Relaxed structures: KAsF6

A uniaxial stress strained KAsF6 along [0001]. Positive strain is tensile. The atoms and the rest of the lattice relaxed, so that the only stress is the imposed one.

KAsF6 (R-3), -3% uniaxial strain along [0001], relaxed in r2SCAN (our DFT code):
{"group": "R-3", "cell": {"a": 7.346, "c": 6.954}, "sites": [["As", "3b", 0, 0, 0.5], ["F", "18f", 0.0693, 0.2172, 0.6462], ["K", "3a", 0, 0, 0]]}

KAsF6 (R-3), -3% uniaxial strain along [0001], relaxed in PBEsol (our DFT code):
{"group": "R-3", "cell": {"a": 7.534, "c": 7.01}, "sites": [["As", "3b", 0, 0, 0.5], ["F", "18f", 0.0876, 0.2163, 0.6463], ["K", "3a", 0, 0, 0]]}

KAsF6 (R-3), -3% uniaxial strain along [0001], relaxed in LDA (SIESTA):
{"group": "R-3", "cell": {"a": 7.096, "c": 6.64}, "sites": [["As", "3b", 0, 0, 0.5], ["F", "18f", 0.0591, 0.2248, 0.6562], ["K", "3a", 0, 0, 0]]}

KAsF6 (R-3), -1.5% uniaxial strain along [0001], relaxed in r2SCAN (our DFT code):
{"group": "R-3", "cell": {"a": 7.327, "c": 7.061}, "sites": [["As", "3b", 0, 0, 0.5], ["F", "18f", 0.0695, 0.2177, 0.6442], ["K", "3a", 0, 0, 0]]}

KAsF6 (R-3), -1.5% uniaxial strain along [0001], relaxed in PBEsol (our DFT code):
{"group": "R-3", "cell": {"a": 7.504, "c": 7.119}, "sites": [["As", "3b", 0, 0, 0.5], ["F", "18f", 0.0875, 0.2171, 0.6442], ["K", "3a", 0, 0, 0]]}

KAsF6 (R-3), -1.5% uniaxial strain along [0001], relaxed in LDA (SIESTA):
{"group": "R-3", "cell": {"a": 7.076, "c": 6.742}, "sites": [["As", "3b", 0, 0, 0.5], ["F", "18f", 0.059, 0.2252, 0.6542], ["K", "3a", 0, 0, 0]]}

KAsF6 (R-3), +1.5% uniaxial strain along [0001], relaxed in r2SCAN (our DFT code):
{"group": "R-3", "cell": {"a": 7.284, "c": 7.277}, "sites": [["As", "3b", 0, 0, 0.5], ["F", "18f", 0.068, 0.2186, 0.64], ["K", "3a", 0, 0, 0]]}

KAsF6 (R-3), +1.5% uniaxial strain along [0001], relaxed in PBEsol (our DFT code):
{"group": "R-3", "cell": {"a": 7.448, "c": 7.336}, "sites": [["As", "3b", 0, 0, 0.5], ["F", "18f", 0.0869, 0.2186, 0.64], ["K", "3a", 0, 0, 0]]}

KAsF6 (R-3), +1.5% uniaxial strain along [0001], relaxed in LDA (SIESTA):
{"group": "R-3", "cell": {"a": 7.041, "c": 6.948}, "sites": [["As", "3b", 0, 0, 0.5], ["F", "18f", 0.0585, 0.2259, 0.6502], ["K", "3a", 0, 0, 0]]}

KAsF6 (R-3), +3% uniaxial strain along [0001], relaxed in r2SCAN (our DFT code):
{"group": "R-3", "cell": {"a": 7.266, "c": 7.384}, "sites": [["As", "3b", 0, 0, 0.5], ["F", "18f", 0.0681, 0.2191, 0.638], ["K", "3a", 0, 0, 0]]}

KAsF6 (R-3), +3% uniaxial strain along [0001], relaxed in PBEsol (our DFT code):
{"group": "R-3", "cell": {"a": 7.429, "c": 7.444}, "sites": [["As", "3b", 0, 0, 0.5], ["F", "18f", 0.0869, 0.2191, 0.6379], ["K", "3a", 0, 0, 0]]}

KAsF6 (R-3), +3% uniaxial strain along [0001], relaxed in LDA (SIESTA):
{"group": "R-3", "cell": {"a": 7.026, "c": 7.05}, "sites": [["As", "3b", 0, 0, 0.5], ["F", "18f", 0.058, 0.2261, 0.6481], ["K", "3a", 0, 0, 0]]}

KAsF6 (R-3), +3% uniaxial strain along [0001], other dimensions held, relaxed in r2SCAN (our DFT code):
{"group": "R-3", "cell": {"a": 7.304, "c": 7.384}, "sites": [["As", "3b", 0, 0, 0.5], ["F", "18f", 0.0695, 0.2184, 0.638], ["K", "3a", 0, 0, 0]]}

KAsF6 (R-3), +3% uniaxial strain along [0001], other dimensions held, relaxed in PBEsol (our DFT code):
{"group": "R-3", "cell": {"a": 7.476, "c": 7.444}, "sites": [["As", "3b", 0, 0, 0.5], ["F", "18f", 0.0874, 0.218, 0.638], ["K", "3a", 0, 0, 0]]}

KAsF6 (R-3), +3% uniaxial strain along [0001], other dimensions held, relaxed in LDA (SIESTA):
{"group": "R-3", "cell": {"a": 7.058, "c": 7.05}, "sites": [["As", "3b", 0, 0, 0.5], ["F", "18f", 0.0589, 0.2255, 0.6481], ["K", "3a", 0, 0, 0]]}
